Tetragonal CrGeO4 from first principles

The starting structure is a calculated one from the Alexandria database (agm005820587).

Structure relaxed by r2SCAN in our DFT code. Relaxed separately: PBEsol (our DFT code) and the machine-learned potential PET-OMat-S.

Computing times, on virtual CPUs of a shared AMD EPYC server
Method | k-points | One run
r2SCAN (our DFT code) | 8×8×8 | 1.9 min on 2 CPUs
r2SCAN (VASP) | 8×8×8 | not given
PBEsol (our DFT code) | 8×8×8 | 1.8 min on 1 CPU
r2SCAN+rVV10 (our DFT code) | 8×8×8 | 1.9 min on 1 CPU
HSE06 (our DFT code) | 8×8×8 | 1.7 min on 16 CPUs
HSE03 (our DFT code) | 8×8×8 | 2.4 min on 16 CPUs
PET-OMat-S | n/a | under 1 s on 1 CPU
PBEsol+DMFT (w2dynamics) | 8×8×8 | not given
One run is the wall time to compute the 12-atom cell from scratch, at fixed geometry with those k-points, plus any analysis of its bands, orbitals and charges, which differs between methods. DMFT's k-points and times are for primitive cells, which can have fewer atoms, and one run covers its bands and all the iterations of its loop.

r2SCAN often misses the gap of magnetic compounds like this one. The density of states is a broadened average over interpolated bands, and can be 20% or more from the value at the Fermi level itself. Bulk CrGeO4 was computed with parallel spins. At its relaxed geometry under PBEsol, the lower of two antiparallel starts ends about 25 meV per magnetic atom higher, and no other order was tried.

The crystal is tetragonal (I41md). Its primitive cell in POSCAR format:
CrGeO4
1.0
-3.105 3.105 2.9134
3.105 -3.105 2.9134
3.105 3.105 -2.9134
O Cr Ge
8 2 2
Direct
0.6911 0.4951 0.1959
0.2451 0.5492 0.3041
0.2992 0.4951 0.8041
0.2451 0.9411 0.6959
0.1998 0.0024 0.1974
0.7524 0.055 0.3026
0.805 0.0024 0.8026
0.7524 0.4498 0.6974
0.7506 0.7506 0
0.5006 0.0006 0.5
0.2507 0.2507 0
0.0007 0.5007 0.5

Property | Method and value
Formation energy (eV/atom) | r2SCAN gives −1.977, PBEsol gives −1.833
Spin moment per atom (μB) | r2SCAN gives 0.33, PBEsol gives 0.33
Volume per atom (Å³) | r2SCAN gives 9.36, PBEsol gives 9.37, PET-OMat-S gives 9.84
Bulk modulus (GPa) | PBEsol gives 248, PET-OMat-S gives 205
Density of states within 0.4 eV of E_F (states/eV per atom) | r2SCAN gives 0.16, PBEsol gives 0.21
Shear modulus (GPa) | PBEsol gives 129, PET-OMat-S gives 102

It has no band gap in r2SCAN, and the states at the Fermi level are mainly Cr d and O p. Dynamical mean-field theory (PBEsol+DMFT in w2dynamics; U = 5.7 eV and J = 0.7 eV on Cr d; a static U of 8 eV on O p) describes the paramagnet at 600 K. Such results depend on U and J, and some true Mott insulators stay metals. The paramagnet is a bad metal with frozen moments, and no quasiparticles at the Fermi level. It has unscreened d moments of up to 2.0 μB.

At 0 K, PBEsol finds no imaginary vibration at the zone centre.